Relaxed structures: InVO4

In InVO4, every V atom was replaced by Sb, Ta or Bi. Each began in the structure of InVO4, and the atoms and the lattice relaxed within its symmetry.

InVO4 (Cmcm), relaxed in LDA (VASP):
{"group": "Cmcm", "cell": {"a": 5.702, "b": 8.413, "c": 6.577}, "sites": [["In", "4a", 0, 0, 0], ["O", "8f", 0, 0.2491, 0.5434], ["O", "8g", 0.2425, 0.0221, 0.25], ["V", "4c", 0, 0.3621, 0.75]]}

InVO4 (Cmcm), relaxed in r2SCAN+rVV10 (our DFT code):
{"group": "Cmcm", "cell": {"a": 5.743, "b": 8.434, "c": 6.609}, "sites": [["In", "4a", 0, 0, 0], ["O", "8f", 0, 0.2505, 0.5436], ["O", "8g", 0.2432, 0.0215, 0.25], ["V", "4c", 0, 0.3625, 0.75]]}

InSbO4 (Cmcm), relaxed in HSE06 (our DFT code):
{"group": "Cmcm", "cell": {"a": 5.845, "b": 8.819, "c": 6.845}, "sites": [["In", "4a", 0, 0, 0], ["O", "8f", 0, 0.2346, 0.5218], ["O", "8g", 0.2421, 0.0225, 0.25], ["Sb", "4c", 0, 0.3464, 0.75]]}

InSbO4 (Cmcm), relaxed in PBEsol (our DFT code):
{"group": "Cmcm", "cell": {"a": 5.856, "b": 8.683, "c": 6.842}, "sites": [["In", "4a", 0, 0, 0], ["O", "8f", 0, 0.2404, 0.5142], ["O", "8g", 0.2406, 0.0158, 0.25], ["Sb", "4c", 0, 0.3488, 0.75]]}

InSbO4 (Cmcm), relaxed in r2SCAN (our DFT code):
{"group": "Cmcm", "cell": {"a": 5.871, "b": 8.668, "c": 6.831}, "sites": [["In", "4a", 0, 0, 0], ["O", "8f", 0, 0.2404, 0.5166], ["O", "8g", 0.2407, 0.0168, 0.25], ["Sb", "4c", 0, 0.3504, 0.75]]}

InSbO4 (Cmcm), relaxed in mBEEF (VASP):
{"group": "Cmcm", "cell": {"a": 5.878, "b": 8.802, "c": 6.909}, "sites": [["In", "4a", 0, 0, 0], ["O", "8f", 0, 0.2365, 0.5212], ["O", "8g", 0.2411, 0.0212, 0.25], ["Sb", "4c", 0, 0.3477, 0.75]]}

InTaO4 (Cmcm), relaxed in HSE06 (our DFT code):
{"group": "Cmcm", "cell": {"a": 5.986, "b": 8.932, "c": 6.712}, "sites": [["In", "4a", 0, 0, 0], ["O", "8f", 0, 0.233, 0.5343], ["O", "8g", 0.2386, 0.0265, 0.25], ["Ta", "4c", 0, 0.3532, 0.75]]}

InTaO4 (Cmcm), relaxed in r2SCAN (our DFT code):
{"group": "Cmcm", "cell": {"a": 6.009, "b": 8.845, "c": 6.677}, "sites": [["In", "4a", 0, 0, 0], ["O", "8f", 0, 0.2365, 0.531], ["O", "8g", 0.2381, 0.0226, 0.25], ["Ta", "4c", 0, 0.3567, 0.75]]}

InTaO4 (Cmcm), relaxed in r2SCAN+rVV10 (our DFT code):
{"group": "Cmcm", "cell": {"a": 6.012, "b": 8.725, "c": 6.635}, "sites": [["In", "4a", 0, 0, 0], ["O", "8f", 0, 0.2399, 0.5279], ["O", "8g", 0.2378, 0.0186, 0.25], ["Ta", "4c", 0, 0.36, 0.75]]}

InTaO4 (Cmcm), relaxed in mBEEF (VASP):
{"group": "Cmcm", "cell": {"a": 5.997, "b": 8.93, "c": 6.733}, "sites": [["In", "4a", 0, 0, 0], ["O", "8f", 0, 0.2345, 0.5353], ["O", "8g", 0.2385, 0.0262, 0.25], ["Ta", "4c", 0, 0.3543, 0.75]]}

InBiO4 (Cmcm), relaxed in HSE06 (our DFT code):
{"group": "Cmcm", "cell": {"a": 5.887, "b": 9.255, "c": 6.779}, "sites": [["Bi", "4c", 0, 0.3397, 0.75], ["In", "4a", 0, 0, 0], ["O", "8f", 0, 0.2261, 0.5061], ["O", "8g", 0.24, 0.0176, 0.25]]}

InBiO4 (Cmcm), relaxed in PBEsol (our DFT code):
{"group": "Cmcm", "cell": {"a": 5.868, "b": 9.273, "c": 6.734}, "sites": [["Bi", "4c", 0, 0.3386, 0.75], ["In", "4a", 0, 0, 0], ["O", "8f", 0, 0.2271, 0.0023], ["O", "8g", 0.2413, 0.0125, 0.25]]}

InBiO4 (Cmcm), relaxed in r2SCAN+rVV10 (our DFT code):
{"group": "Cmcm", "cell": {"a": 5.891, "b": 9.026, "c": 6.705}, "sites": [["Bi", "4c", 0, 0.343, 0.75], ["In", "4a", 0, 0, 0], ["O", "8f", 0, 0.2334, 0.0057], ["O", "8g", 0.2397, 0.008, 0.25]]}

InBiO4 (Cmcm), relaxed in mBEEF (VASP):
{"group": "Cmcm", "cell": {"a": 5.929, "b": 9.262, "c": 6.827}, "sites": [["Bi", "4c", 0, 0.3407, 0.75], ["In", "4a", 0, 0, 0], ["O", "8f", 0, 0.2273, 0.5049], ["O", "8g", 0.2386, 0.0159, 0.25]]}

InBiO4 (Cmcm), held on the lattice of InVO4, relaxed in HSE06 (our DFT code):
{"group": "Cmcm", "cell": {"a": 5.72, "b": 8.582, "c": 6.661}, "sites": [["Bi", "4c", 0, 0.345, 0.75], ["In", "4a", 0, 0, 0], ["O", "8f", 0, 0.2441, 0.0124], ["O", "8g", 0.2388, 0.0001, 0.25]]}

InBiO4 (Cmcm), held on the lattice of InVO4, relaxed in PBEsol (our DFT code):
{"group": "Cmcm", "cell": {"a": 5.736, "b": 8.548, "c": 6.642}, "sites": [["Bi", "4c", 0, 0.3447, 0.75], ["In", "4a", 0, 0, 0], ["O", "8f", 0, 0.2461, 0.0197], ["O", "8g", 0.2397, 0.0055, 0.75]]}

InBiO4 (Cmcm), held on the lattice of InVO4, relaxed in r2SCAN (our DFT code):
{"group": "Cmcm", "cell": {"a": 5.745, "b": 8.523, "c": 6.645}, "sites": [["Bi", "4c", 0, 0.3459, 0.75], ["In", "4a", 0, 0, 0], ["O", "8f", 0, 0.2468, 0.018], ["O", "8g", 0.2385, 0.0042, 0.75]]}

InBiO4 (Cmcm), held on the lattice of InVO4, relaxed in r2SCAN+rVV10 (our DFT code):
{"group": "Cmcm", "cell": {"a": 5.743, "b": 8.435, "c": 6.609}, "sites": [["Bi", "4c", 0, 0.347, 0.75], ["In", "4a", 0, 0, 0], ["O", "8f", 0, 0.2495, 0.021], ["O", "8g", 0.2384, 0.0068, 0.75]]}

InBiO4 (Cmcm), held on the lattice of InVO4, relaxed in mBEEF (VASP):
{"group": "Cmcm", "cell": {"a": 5.775, "b": 8.561, "c": 6.675}, "sites": [["Bi", "4c", 0, 0.3469, 0.75], ["In", "4a", 0, 0, 0], ["O", "8f", 0, 0.2458, 0.0143], ["O", "8g", 0.2378, 0.002, 0.75]]}
